Computed properties of Mg3ScB8 (P6/mmm)

This crystal was modelled from MgB2 (P6/mmm) by replacing 25% of the Mg by Sc in an ordered pattern.

Structure relaxed by PBEsol in the program VASP. Relaxed separately: the machine-learned potential PET-OMAD-S.

Computing times, on virtual CPUs of a shared Intel Xeon server
Method | k-points | One run
PBEsol (VASP) | 9×6×6 | 59 s on 1 CPU
PET-OMAD-S | n/a | under 1 s on 1 CPU
One run is the wall time to compute the 12-atom cell from scratch, at fixed geometry with those k-points, plus any analysis of its bands, orbitals and charges, which differs between methods.

The thermal expansion is from quasi-harmonic theory to first order, for the perfect crystal. Against 85 measured crystals, PBEsol's mean coefficient was typically 8% off in insulators and 12% in metals, mostly too low, and one time in ten a quarter off or more. The phonons were computed in supercells, with k-meshes of their own and a smearing of 0.3 eV. The learned potential's expansion is only a rough guide: typically 10% off PBEsol's, and at times a third or more. A metal's electrons add a small part, which the learned potential leaves out. The heat capacity is that of harmonic phonons and any free electrons at the static lattice, with the work of expansion. Against 97 measured crystals, PBEsol's heat capacity was typically 1.5% off, and one time in ten 5% or more.

The crystal is hexagonal (P6/mmm). Its primitive cell in extended XYZ format, in Å:
12
Lattice="0 0 -3.4989 3.0741 -5.3244 0 -3.0741 -5.3244 0" pbc="T T T"
B -1.521 -4.428 -1.749
B 0 -1.793 -1.749
B 0 -7.099 -1.749
B 1.521 -4.428 -1.749
B 0 -8.855 -1.749
B 1.521 -6.221 -1.749
B -1.521 -6.221 -1.749
B 0 -3.55 -1.749
Sc 0 0 0
Mg -1.537 -2.662 0
Mg 1.537 -2.662 0
Mg 0 -5.324 0

Property | Method and value
Formation energy (eV/atom) | PBEsol gives −0.338, PET-OMAD-S gives −0.316
Volume per atom (Å³) | PBEsol gives 9.54, PET-OMAD-S gives 9.55
Mean linear thermal expansion coefficient at 300 K (10⁻⁶/K) | PBEsol gives 7.26, PET-OMAD-S gives 6.16
Heat capacity at constant pressure at 300 K (J/(K·mol of atoms)) | PBEsol gives 16.1, PET-OMAD-S gives 16.2

It has no band gap in PBEsol, and the states at the Fermi level are mainly B p.

At 0 K, PBEsol finds no imaginary vibration at the zone centre. Its PBEsol energy of mixing from MgB2 and ScB2 in the P6/mmm structure is −10 meV/atom.